Trigonal W2Mo2S5Te3 from first principles

The starting structure is that of MoS2 (P6_3/mmc), with 3/8 of the S replaced by Te and 1/2 of the Mo replaced by W in one ordered arrangement.

r2SCAN+D3(BJ): meta-GGA DFT (VASP), gave the structure

Computing times, on virtual CPUs of a shared Intel Xeon server
Method | k-points | One run
r2SCAN+D3(BJ) (VASP) | 11×11×1 | not given
r2SCAN+D3(BJ) (GPAW) | 11×11×1 | 5.2 min on 8 CPUs
rSCAN (GPAW) | 11×11×1 | 4.7 min on 8 CPUs
One run is the wall time to compute the 12-atom cell from scratch, at fixed geometry with those k-points, plus any analysis of its bands, orbitals and charges, which differs between methods.

The formation energy's elemental references include the S8 molecule.

The crystal is trigonal (P3m1). Its primitive cell in extended XYZ format, in Å:
12
Lattice="3.3014 0 0 -1.6507 -2.8591 0 0 0 -26.0526" pbc="T T T"
S 0 0 -14.388
S 0 -1.906 -24.729
S 0 0 -4.739
S 0 0 -1.715
S 0 -1.906 -11.384
Mo 0 0 -9.907
Mo 0 -1.906 -3.228
Te 0 0 -17.79
Te 0 -1.906 -21.326
Te 0 -1.906 -7.994
W 0 0 -23.241
W 0 -1.906 -15.875

Property | r2SCAN+D3(BJ)
Formation energy (eV/atom) | −0.626
Volume per atom (Å³) | 20.49

It has no band gap in r2SCAN+D3(BJ).